Computed properties of MgTaO3 (Cmcm)

MgTaO3 was derived from MgVO3 (Cmc21) by replacing V by Ta.

r2SCAN: meta-GGA DFT (our DFT code), gave the structure
PET-OMat-S: machine-learned potential, relaxed for itself

Computing times, on virtual CPUs of a shared AMD EPYC server
Method | k-points | One run
r2SCAN (our DFT code) | 7×7×6 | 43 s on 1 CPU
r2SCAN (VASP) | 7×7×6 | not given
r2SCAN+rVV10 (VASP) | 7×7×6 | not given
r2SCAN-L (VASP) | 7×7×6 | not given
HISS (our DFT code) | 7×7×6 | 65 s on 6 CPUs
HSE06 (our DFT code) | 7×7×6 | 47 s on 6 CPUs
PET-OMat-S | n/a | under 1 s on 1 CPU
One run is the wall time to compute the 10-atom cell from scratch, at fixed geometry with those k-points, plus any analysis of its bands, orbitals and charges, which differs between methods.

A machine-learned potential finds that this structure, once disturbed, distorts and gains at least 51 meV per atom. The density of states is a broadened average over interpolated bands, and can be 20% or more from the value at the Fermi level itself.

The crystal is orthorhombic (Cmcm). Its primitive cell in extended XYZ format, in Å:
10
Lattice="2.9063 -4.9764 0 2.9063 4.9764 0 0 0 5.2733" pbc="T T T"
O 2.906 -2.335 2.704
O 2.906 2.335 0.067
O 4.418 0 1.386
O 1.395 0 4.022
O 1.395 0 1.386
O 4.418 0 4.022
Mg 2.906 -4.264 2.704
Mg 2.906 4.264 0.067
Ta 2.906 -0.552 2.704
Ta 2.906 0.552 0.067

Method | Formation energy (eV/atom) | Volume per atom (Å³) | Density of states at E_F (states/eV per atom) | Highest phonon at Γ (cm⁻¹)
r2SCAN | −2.721 | 15.25 | 0.13 | 932
PET-OMat-S | n/a | 15.66 | n/a | 918

It has no band gap in r2SCAN, and the states at the Fermi level are mainly Ta d and O p. It has none in HISS or HSE06 either.

At 0 K, r2SCAN finds it unstable, with imaginary vibration at the zone centre (down to 209i cm⁻¹).